Relaxed structures: Ir3Ni5

In Ir3Ni5, every Ir atom was replaced by Ru or Rh. Each began in the structure of Ir3Ni5, and the atoms and the lattice relaxed within its symmetry.

Ir3Ni5 (Cmmm), relaxed in PBEsol (VASP):
{"group": "Cmmm", "cell": {"a": 7.109, "b": 7.309, "c": 3.646}, "sites": [["Ir", "2b", 0, 0.5, 0], ["Ir", "4j", 0, 0.2467, 0.5], ["Ni", "2a", 0, 0, 0], ["Ni", "4e", 0.25, 0.25, 0], ["Ni", "4h", 0.2464, 0, 0.5]]}
